Relaxed structures: HfTiCr4

One point defect at a time was put into HfTiCr4: Hf-on-Ti antisite; Hf-on-Cr antisite. The perfect cell has 24 atoms. Its lattice was held, and the atoms relaxed.

HfTiCr4 (F-43m), relaxed in PBEsol (our DFT code):
{"group": "F-43m", "cell": {"a": 6.896}, "sites": [["Cr", "16e", 0.1248, 0.1248, 0.3752], ["Hf", "4a", 0, 0, 0], ["Ti", "4d", 0.25, 0.25, 0.75]]}

HfTiCr4 (F-43m), relaxed in MS-PBEl (VASP):
{"group": "F-43m", "cell": {"a": 6.916}, "sites": [["Cr", "16e", 0.1248, 0.1248, 0.3752], ["Hf", "4a", 0, 0, 0], ["Ti", "4d", 0.25, 0.25, 0.75]]}

A neutral Hf-on-Ti antisite in HfTiCr4 (F-43m), 24-atom cell, relaxed in r2SCAN (our DFT code):
{"group": "P-43m", "cell": {"a": 6.943}, "sites": [["Cr", "4e", 0.1248, 0.1248, 0.1248], ["Cr", "12i", 0.1234, 0.3738, 0.3738], ["Hf", "1b", 0.5, 0.5, 0.5], ["Hf", "4e", 0.2483, 0.2483, 0.7517], ["Ti", "3d", 0, 0, 0.5]]}

A neutral Hf-on-Ti antisite in HfTiCr4 (F-43m), 24-atom cell, relaxed in PBEsol (our DFT code):
{"group": "P-43m", "cell": {"a": 6.896}, "sites": [["Cr", "4e", 0.1248, 0.1248, 0.1248], ["Cr", "12i", 0.1234, 0.3738, 0.3738], ["Hf", "1b", 0.5, 0.5, 0.5], ["Hf", "4e", 0.2482, 0.2482, 0.7518], ["Ti", "3d", 0, 0, 0.5]]}

A neutral Hf-on-Ti antisite in HfTiCr4 (F-43m), 24-atom cell, relaxed in MS-PBEl (VASP):
{"group": "P-43m", "cell": {"a": 6.916}, "sites": [["Cr", "4e", 0.1247, 0.1247, 0.1247], ["Cr", "12i", 0.1234, 0.3738, 0.3738], ["Hf", "1b", 0.5, 0.5, 0.5], ["Hf", "4e", 0.2484, 0.2484, 0.7516], ["Ti", "3d", 0, 0, 0.5]]}

A neutral Hf-on-Cr antisite in HfTiCr4 (F-43m), 24-atom cell, relaxed in r2SCAN (our DFT code):
{"group": "R3m", "cell": {"a": 9.818, "c": 12.025}, "sites": [["Cr", "9b", 0.0003, 0.5002, 0.625], ["Cr", "9b", 0.0861, 0.1722, 0.7991], ["Cr", "9b", 0.1732, 0.0866, 0.4504], ["Cr", "18c", 0.085, 0.4177, 0.7919], ["Hf", "3a", 0, 0, 0.0022], ["Hf", "3a", 0, 0, 0.6233], ["Hf", "9b", 0.0049, 0.5024, 0.0005], ["Ti", "3a", 0, 0, 0.2484], ["Ti", "9b", 0.17, 0.3399, 0.5833]]}

A neutral Hf-on-Cr antisite in HfTiCr4 (F-43m), 24-atom cell, relaxed in PBEsol (our DFT code):
{"group": "R3m", "cell": {"a": 9.753, "c": 11.945}, "sites": [["Cr", "9b", 0.0003, 0.5002, 0.6249], ["Cr", "9b", 0.0858, 0.1717, 0.7992], ["Cr", "9b", 0.1725, 0.0863, 0.4504], ["Cr", "18c", 0.085, 0.4177, 0.7918], ["Hf", "3a", 0, 0, 0.0023], ["Hf", "3a", 0, 0, 0.6235], ["Hf", "9b", 0.0047, 0.5023, 0.0004], ["Ti", "3a", 0, 0, 0.2484], ["Ti", "9b", 0.1698, 0.3397, 0.5834]]}

A neutral Hf-on-Cr antisite in HfTiCr4 (F-43m), 24-atom cell, relaxed in MS-PBEl (VASP):
{"group": "R3m", "cell": {"a": 9.78, "c": 11.978}, "sites": [["Cr", "9b", 0.0002, 0.5001, 0.625], ["Cr", "9b", 0.0864, 0.1727, 0.7992], ["Cr", "9b", 0.1741, 0.087, 0.45], ["Cr", "18c", 0.0852, 0.418, 0.7919], ["Hf", "3a", 0, 0, 0.0021], ["Hf", "3a", 0, 0, 0.6231], ["Hf", "9b", 0.0046, 0.5023, 0.0005], ["Ti", "3a", 0, 0, 0.248], ["Ti", "9b", 0.1702, 0.3405, 0.5838]]}
